Relaxed structures: NbW3Se8

The amount of P in NbW3Se8 was varied, by putting it in place of one Se atom (site 1 of 4) in cells of 24 and 12 atoms. In each cell the atoms and the lattice relaxed.

P substituting for Se (site 1 of 4) in NbW3Se8 (Pmm2), 6.25% P, relaxed in r2SCAN+rVV10 (VASP):
24
Lattice="-3.3502 0.0054 -5.8009 3.3502 0.0054 -5.8009 0 -12.8861 0.0125" pbc="T T T"
W 0.002 -0.013 -10.704
Se -0.008 -8.039 -10.619
Se 0.004 -4.755 -10.625
Se 1.675 -8.094 -7.725
Se -1.675 -8.041 -7.734
P 1.675 -4.918 -7.721
Se -1.675 -4.76 -7.718
Nb -1.675 -0.015 -7.674
Nb 1.675 -0.002 -7.676
W 0.029 -6.397 -6.772
Se 0.008 -1.73 -6.761
Se -0.003 -11.183 -6.738
W -0.002 -0.018 -4.903
Se 0.008 -8.045 -4.819
Se -0.004 -4.76 -4.824
Se -1.675 -11.266 -3.88
Se 1.675 -11.271 -3.877
W 1.675 -6.399 -3.857
Se -1.675 -1.651 -3.886
Se 1.675 -1.65 -3.892
W -1.675 -6.399 -3.822
W -0.029 -6.403 -0.972
Se -0.008 -1.735 -0.96
Se 0.003 -11.189 -0.938

P substituting for Se (site 1 of 4) in NbW3Se8 (Pmm2), 6.25% P, relaxed in rev-vdW-DF2 (VASP):
24
Lattice="-3.3427 0.0052 -5.7893 3.3427 0.0052 -5.7893 0 -12.7918 0.0121" pbc="T T T"
W 0.003 -0.012 -10.673
Se -0.007 -8.018 -10.599
Se 0.004 -4.691 -10.604
Se 1.671 -8.065 -7.709
Se -1.671 -8.019 -7.717
P 1.671 -4.843 -7.705
Se -1.671 -4.696 -7.702
Nb -1.671 -0.013 -7.668
Nb 1.671 0.002 -7.671
W 0.027 -6.353 -6.757
Se 0.011 -1.743 -6.75
Se -0.003 -11.072 -6.727
W -0.003 -0.017 -4.884
Se 0.007 -8.023 -4.809
Se -0.004 -4.696 -4.814
Se 1.671 -11.153 -3.869
Se -1.671 -11.146 -3.873
Se -1.671 -1.673 -3.874
Se 1.671 -1.669 -3.883
W -1.671 -6.354 -3.817
W 1.671 -6.357 -3.849
W -0.027 -6.358 -0.968
Se -0.011 -1.748 -0.961
Se 0.003 -11.077 -0.937

P substituting for Se (site 1 of 4) in NbW3Se8 (Pmm2), 12.5% P, relaxed in r2SCAN+rVV10 (VASP):
12
Lattice="-3.3535 0 0 0 0.0018 -5.7988 0 -12.8017 0.005" pbc="T T T"
W 0 -0.029 -4.904
Se 0 -7.977 -4.824
Se 0 -4.703 -4.81
Se -1.677 -11.196 -3.888
Se -1.677 -1.659 -3.885
W -1.677 -6.337 -3.827
Se -1.677 -8.03 -1.938
P -1.677 -4.872 -1.915
Nb -1.677 -0.018 -1.872
W 0 -6.324 -0.996
Se 0 -1.744 -0.963
Se 0 -11.11 -0.947

P substituting for Se (site 1 of 4) in NbW3Se8 (Pmm2), 12.5% P, relaxed in rev-vdW-DF2 (VASP):
12
Lattice="-3.3437 0 0 0 0.0094 -5.7836 0 -12.7076 0.0219" pbc="T T T"
W 0 -0.023 -4.888
Se 0 -7.945 -4.799
Se 0 -4.635 -4.789
Se -1.672 -11.073 -3.863
Se -1.672 -1.676 -3.878
W -1.672 -6.286 -3.798
Se -1.672 -8.004 -1.919
P -1.672 -4.787 -1.894
Nb -1.672 -0.013 -1.88
W 0 -6.281 -0.983
Se 0 -1.761 -0.972
Se 0 -10.997 -0.93
